Relaxed structures: LaMn2GeSi

Films of LaMn2GeSi with (100) faces were cut to different thicknesses. Each has the bulk's composition, and bare surfaces. The in-plane lattice was held at the bulk's, and all atoms relaxed.

LaMn2GeSi (I4mm), spin-polarized, relaxed in r2SCAN (doubtful):
{"group": "I4mm", "cell": {"a": 4.221, "c": 10.922}, "sites": [["Ge", "2a", 0, 0, 0.3835], ["La", "2a", 0, 0, 0.9988], ["Mn", "4b", 0, 0.5, 0.2459], ["Si", "2a", 0, 0, 0.6177]]}

The (100) surface of LaMn2GeSi (I4mm), 4.0 Å film, spin-polarized, relaxed in PBEsol:
10
Lattice="10.6985 0 0 0 3.9798 0 0 0 14.9904" pbc="T T F"
Ge 9.586 1.99 6.038
Mn 8.136 0 6.214
Si 1.447 1.99 6.731
La 4.996 1.99 6.738
Mn 2.493 0 7.244
Mn 7.842 1.99 7.746
Si 6.797 0 8.26
La 10.345 0 8.253
Mn 2.787 1.99 8.777
Ge 4.237 0 8.952

The (100) surface of LaMn2GeSi (I4mm), 6.0 Å film, spin-polarized, relaxed in PBEsol:
15
Lattice="10.6985 0 0 0 3.9798 0 0 0 16.9807" pbc="T T F"
Ge 9.312 1.99 6.445
La 5.47 1.99 6.487
Si 1.332 1.99 6.566
Mn 8.045 0 6.744
Mn 2.482 0 6.906
Ge 4.217 0 8.49
Si 6.603 0 8.49
La 10.616 0 8.49
Mn 2.735 1.99 8.49
Mn 7.874 1.99 8.49
Mn 2.482 0 10.075
Mn 8.045 0 10.237
Si 1.332 1.99 10.414
La 5.47 1.99 10.494
Ge 9.312 1.99 10.536

The (100) surface of LaMn2GeSi (I4mm), 6.0 Å film, spin-polarized, relaxed in r2SCAN (doubtful):
15
Lattice="10.9207 0 0 0 4.2212 0 0 0 16.9807" pbc="T T F"
Mn 2.624 0 6.424
Si 1.339 2.111 6.435
Ge 9.572 2.111 6.403
Mn 8.226 0 6.5
La 5.474 2.111 6.458
Ge 4.208 0 8.49
Si 6.715 0 8.49
La 10.902 0 8.49
Mn 2.704 2.111 8.49
Mn 8.097 2.111 8.49
Mn 8.226 0 10.48
Si 1.339 2.111 10.545
La 5.474 2.111 10.523
Mn 2.624 0 10.557
Ge 9.572 2.111 10.578

The (100) surface of LaMn2GeSi (I4mm), 8.0 Å film, spin-polarized, relaxed in PBEsol:
20
Lattice="10.6985 0 0 0 3.9798 0 0 0 18.9711" pbc="T T F"
Si 1.692 1.99 6.429
Ge 9.008 1.99 6.366
La 5.362 1.99 6.593
Mn 2.763 0 6.808
Mn 7.851 0 6.811
La 10.686 0 8.126
Mn 2.749 1.99 8.566
Mn 7.84 1.99 8.582
Ge 4.15 0 8.724
Si 6.566 0 8.717
Ge 9.499 1.99 10.247
Si 1.217 1.99 10.254
Mn 2.491 0 10.389
Mn 8.098 0 10.405
La 5.337 1.99 10.845
Mn 2.502 1.99 12.16
Mn 8.112 1.99 12.164
La 0.013 0 12.378
Si 7.041 0 12.542
Ge 3.658 0 12.605

The (100) surface of LaMn2GeSi (I4mm), 8.0 Å film, spin-polarized, relaxed in r2SCAN (doubtful):
20
Lattice="10.9207 0 0 0 4.2212 0 0 0 18.9711" pbc="T T F"
Mn 2.583 0 6.314
Mn 8.271 0 6.342
Ge 9.673 2.111 6.292
Si 1.244 2.111 6.363
La 5.464 2.111 6.422
Ge 4.184 0 8.387
Si 6.742 0 8.383
La 10.903 0 8.422
Mn 2.656 2.111 8.444
Mn 8.166 2.111 8.415
Mn 8.117 0 10.527
La 5.442 2.111 10.549
Mn 2.705 0 10.556
Si 1.282 2.111 10.588
Ge 9.644 2.111 10.584
La 0.003 0 12.549
Si 6.704 0 12.608
Mn 2.81 2.111 12.629
Ge 4.212 0 12.679
Mn 8.043 2.111 12.657
